Trigonal Rh4As4SeS3 from first principles

Rh4As4SeS3 was derived from RhAsS (P213) by replacing 25% of the S by Se in an ordered pattern.

Method
Structure relaxed by HSE06 in our DFT code. Relaxed separately: r2SCAN (our DFT code) and the machine-learned potential PET-OMAD-S+D3(BJ).

Computing times, on virtual CPUs of a shared AMD EPYC server
Method | k-points | One run
HSE06 (our DFT code) | 3×3×3 | 1.9 min on 1 CPU
r2SCAN (our DFT code) | 5×5×5 | 73 s on 1 CPU
r2SCAN+rVV10 (VASP) | 5×5×5 | not given
DD-r2SCANH (our DFT code) | 3×3×3 | 55 s on 2 CPUs
G0W0@r2SCAN (VASP) | 3×3×3 | not given
evGW0@PBEsol (VASP) | 2×2×2 | not given
PET-OMAD-S+D3(BJ) | n/a | under 1 s on 1 CPU
One run is the wall time to compute the 12-atom cell from scratch, at fixed geometry with those k-points, plus any analysis of its bands, orbitals and charges, which differs between methods. One run of DD-r2SCANH (our DFT code) leaves out the run for its permittivity. Semilocal runs correct the energies, forces and stresses of HSE06 (our DFT code) for a coarse k-mesh, and a single run's time leaves them out.

The formation energy's elemental references include the S8 molecule. The HSE06 k-mesh is coarse, which can put its gap about 0.05 eV off.

Structure
The crystal is trigonal (R3). Its primitive cell in POSCAR format:
Rh4As4SeS3
1.0
5.8144 -0.0176 -0.0176
-0.0176 5.8144 -0.0176
-0.0176 -0.0176 5.8144
Se S As Rh
1 3 4 4
Direct
0.8664 0.8664 0.8664
0.6368 0.137 0.3625
0.3625 0.6368 0.137
0.137 0.3625 0.6368
0.6292 0.6292 0.6292
0.8643 0.3661 0.1362
0.1362 0.8643 0.3661
0.3661 0.1362 0.8643
0.2526 0.2526 0.2526
0.2523 0.7454 0.7511
0.7511 0.2523 0.7454
0.7454 0.7511 0.2523

Properties
Band gap (eV): HSE06 gives 1.82, r2SCAN gives 1.28
Formation energy (eV/atom): HSE06 gives −0.839, r2SCAN gives −0.723, PET-OMAD-S+D3(BJ) gives −0.730
Volume per atom (Å³): HSE06 gives 16.38, r2SCAN gives 16.69, PET-OMAD-S+D3(BJ) gives 15.82
Bulk modulus (GPa): PET-OMAD-S+D3(BJ) gives 157

In HSE06 the gap is indirect. The self-consistent evGW0@PBEsol in the program VASP gives a band gap of 1.79 eV.

Stability
At 0 K, HSE06 finds no imaginary vibration at the zone centre. Its HSE06 energy of mixing from RhAsS and RhAsSe in the P213 structure is +10 meV/atom.